Crystal record: In7P4As2Sb (R3m)

This crystal was derived from Ga7P4As2Sb (R3m; itself made from GaP by substitution) by replacing Ga by In.

The DFT code relaxed the cell in r2SCAN, with the DFT code's soft PAW datasets, plane waves to 500 eV, Gaussian smearing of 0.1 eV. A copy was also relaxed with PBEsol.

Computing times, on virtual CPUs of a shared AMD EPYC server
Method | k-points | One run
r2SCAN | 6×6×6 | 3 min on 1 CPU
PBEsol | 6×6×6 | 1.8 min on 1 CPU
Hartree-Fock+SOC | 4×4×4 | 15 min on 16 CPUs
HSE06 | 6×6×6 | 77 s on 16 CPUs
One run is the wall time to compute the 14-atom cell from scratch, at fixed geometry with those k-points, plus any analysis of its bands, orbitals and charges, which differs between methods.

The formation energy's elemental references include orthorhombic P. For the thermal conductivity, force constants were fitted to randomly displaced supercells, with k-meshes of their own, for the phonons' Boltzmann equation with three-phonon, four-phonon and isotope scattering. The crystal is perfect, ordered and at its 0 K volume, and conduction and scattering by electrons are left out. With r2SCAN or PBEsol, half of about 90 measured crystals came within a fifth and nine in ten within a factor of 2, not counting the softest and most anharmonic, for which no value is given. Where a gap was too narrow for Born charges, long-range dipole forces are left out, which in tests changed a value by up to about 10%. A random alloy can conduct several times less than an ordered one, and tens of times less if its masses differ widely. A learned potential lacks long-range dipole forces, and is typically 10 to 25% from DFT.

Method | Formation energy (eV/atom) | Volume per atom (Å³) | Mean lattice thermal conductivity at 300 K (W/(m K))
r2SCAN | −0.331 | 27.80 | 14.0
PBEsol | −0.158 | 27.42 | 9.6

It has no band gap in r2SCAN. It has none in HSE06 either. Hartree-Fock typically makes a semiconductor's gap 5.9 eV too wide. Hartree-Fock+SOC in a DFT program disagrees on the band gap, giving 4.74 eV.

At 0 K, r2SCAN finds no imaginary vibration at the zone centre.

The crystal is trigonal (R3m). Its primitive cell in POSCAR format:
In7P4As2Sb
1.0
2.1401 3.7068 0
-2.1401 3.7068 0
0 -2.4712 24.5344
P In As Sb
4 7 2 1
Direct
0.9667 0.9667 0.9001
0.8187 0.8187 0.456
0.3915 0.3915 0.1744
0.6791 0.6791 0.0373
0.0016 0.0016 0.0047
0.2892 0.2892 0.8677
0.5743 0.5743 0.7229
0.8532 0.8532 0.5597
0.1411 0.1411 0.4233
0.4263 0.4263 0.2788
0.7139 0.7139 0.1418
0.2532 0.2532 0.7597
0.1052 0.1052 0.3157
0.5359 0.5359 0.6078